Relaxed structures: BaSnO3

In BaSnO3, a fraction x of the O atoms was replaced by S. Every composition used one cell of 10 atoms with 6 of these sites, and the atoms and the lattice relaxed.

BaSnO3 (Pm-3m), relaxed in r2SCAN (VASP):
{"group": "Pm-3m", "cell": {"a": 4.136}, "sites": [["Ba", "1b", 0.5, 0.5, 0.5], ["O", "3d", 0, 0, 0.5], ["Sn", "1a", 0, 0, 0]]}

BaSnO3 (Pm-3m), relaxed in AM05 (SIESTA):
{"group": "Pm-3m", "cell": {"a": 4.159}, "sites": [["Ba", "1b", 0.5, 0.5, 0.5], ["O", "3d", 0, 0, 0.5], ["Sn", "1a", 0, 0, 0]]}

BaSnSO2 (P4/mmm), relaxed in r2SCAN (VASP):
{"group": "P4/mmm", "cell": {"a": 4.236, "c": 4.981}, "sites": [["Ba", "1d", 0.5, 0.5, 0.5], ["O", "2f", 0, 0.5, 0], ["S", "1b", 0, 0, 0.5], ["Sn", "1a", 0, 0, 0]]}

BaSnSO2 (P4/mmm), relaxed in AM05 (SIESTA):
{"group": "P4/mmm", "cell": {"a": 4.269, "c": 4.996}, "sites": [["Ba", "1d", 0.5, 0.5, 0.5], ["O", "2f", 0, 0.5, 0], ["S", "1b", 0, 0, 0.5], ["Sn", "1a", 0, 0, 0]]}

Ba2Sn2S3O3 (Fmmm), unstable to distortion according to a learned potential, relaxed in PBEsol (VASP):
{"group": "Fmmm", "cell": {"a": 8.232, "b": 9.313, "c": 10.108}, "sites": [["Ba", "8d", 0.25, 0, 0.25], ["O", "4b", 0, 0, 0.5], ["O", "8e", 0.25, 0.25, 0], ["S", "4a", 0, 0, 0], ["S", "8c", 0, 0.25, 0.25], ["Sn", "8h", 0, 0.2267, 0.5]]}

Ba2Sn2S3O3 (Fmmm), unstable to distortion according to a learned potential, relaxed in AM05 (SIESTA):
{"group": "Fmmm", "cell": {"a": 8.349, "b": 9.396, "c": 10.179}, "sites": [["Ba", "8d", 0.25, 0, 0.25], ["O", "4b", 0, 0, 0.5], ["O", "8e", 0.25, 0.25, 0], ["S", "4a", 0, 0, 0], ["S", "8c", 0, 0.25, 0.25], ["Sn", "8h", 0, 0.2262, 0.5]]}

Ba2Sn2S5O (I4/mmm), unstable to distortion according to a learned potential, relaxed in PBEsol (VASP):
{"group": "I4/mmm", "cell": {"a": 7.148, "c": 9.056}, "sites": [["Ba", "4c", 0, 0.5, 0], ["O", "2b", 0, 0, 0.5], ["S", "2a", 0, 0, 0], ["S", "8f", 0.25, 0.25, 0.25], ["Sn", "4e", 0, 0, 0.2769]]}

Ba2Sn2S5O (I4/mmm), unstable to distortion according to a learned potential, relaxed in AM05 (SIESTA):
{"group": "I4/mmm", "cell": {"a": 7.208, "c": 9.164}, "sites": [["Ba", "4c", 0, 0.5, 0], ["O", "2a", 0, 0, 0], ["S", "2b", 0, 0, 0.5], ["S", "8f", 0.25, 0.25, 0.25], ["Sn", "4e", 0, 0, 0.2229]]}

BaSnS3 (Pm-3m), relaxed in r2SCAN (VASP):
{"group": "Pm-3m", "cell": {"a": 5.044}, "sites": [["Ba", "1b", 0.5, 0.5, 0.5], ["S", "3d", 0, 0, 0.5], ["Sn", "1a", 0, 0, 0]]}

BaSnS3 (Pm-3m), relaxed in PBEsol (VASP):
{"group": "Pm-3m", "cell": {"a": 5.011}, "sites": [["Ba", "1b", 0.5, 0.5, 0.5], ["S", "3d", 0, 0, 0.5], ["Sn", "1a", 0, 0, 0]]}

BaSnS3 (Pm-3m), relaxed in AM05 (SIESTA):
{"group": "Pm-3m", "cell": {"a": 5.056}, "sites": [["Ba", "1b", 0.5, 0.5, 0.5], ["S", "3d", 0, 0, 0.5], ["Sn", "1a", 0, 0, 0]]}
